Triclinic Zn6Se3Te2S from first principles

This crystal was derived from Zn2SeTe (P2; itself made from HgTe by substitution) by replacing 33.3% of the Te by S in an ordered pattern.

The geometry is from PBEsol (our DFT code, 420 eV cutoff). Single-point runs followed with the hybrid HSEsol (our DFT code) and PBE+rVV10L+U (VASP; U = 5 eV on Zn d).

Computing times, on virtual CPUs of a shared Intel Xeon (Granite Rapids) server
Method | k-points | One run
PBEsol (our DFT code) | 3×6×3 | 3.3 min on 1 CPU
PBE+rVV10L+U (VASP) | 3×6×3 | not given
r2SCAN (our DFT code) | 3×6×3 | 2 min on 1 CPU
HSEsol (our DFT code) | 2×3×2 | 7.1 min on 1 CPU
One run is the wall time to compute the 12-atom cell from scratch, at fixed geometry with those k-points, plus any analysis of its bands, orbitals and charges, which differs between methods.

Spin-orbit coupling is left out of the properties listed below, though the crystal holds Te. The formation energy's elemental references include the S8 molecule.

The crystal is triclinic (P1). Its primitive cell in POSCAR format:
Zn6Se3Te2S
1.0
7.0008 -0.0691 -0.002
-0.0398 4.0065 -0.002
-0.0024 -0.0044 9.0979
Zn Se S Te
6 3 1 2
Direct
0.2398 0.7379 0.821
0.0125 0.4992 0.4899
0.2402 0.2659 0.1854
0.7621 0.2595 0.8463
0.4867 0.9994 0.4879
0.7608 0.7372 0.1696
0.0085 0.505 0.006
0.2465 0.2435 0.6579
0.7553 0.2419 0.3309
0.244 0.7581 0.3356
0.4909 0.9968 0.0068
0.7525 0.7555 0.6626

Property | Method and value
Band gap (eV) | PBEsol gives 0.43, HSEsol gives 1.40, PBE+rVV10L+U gives 0.69
Formation energy (eV/atom) | PBEsol gives −0.437
Volume per atom (Å³) | PBEsol gives 21.26
Bulk modulus (GPa) | PBEsol gives 67
Harmonic-mean electron mass (m_e) | PBEsol gives 0.070, PBE+rVV10L+U gives 0.087

In PBEsol the gap is indirect; the valence edge is mainly Te p and Se p. The force field Stillinger-Weber disagrees on the volume per atom, giving 22.94 Å³.

At 0 K, PBEsol finds no imaginary vibration at the zone centre. Its PBEsol energy of mixing from Zn2SeTe and Zn2SeS in the P2 structure is +11 meV/atom.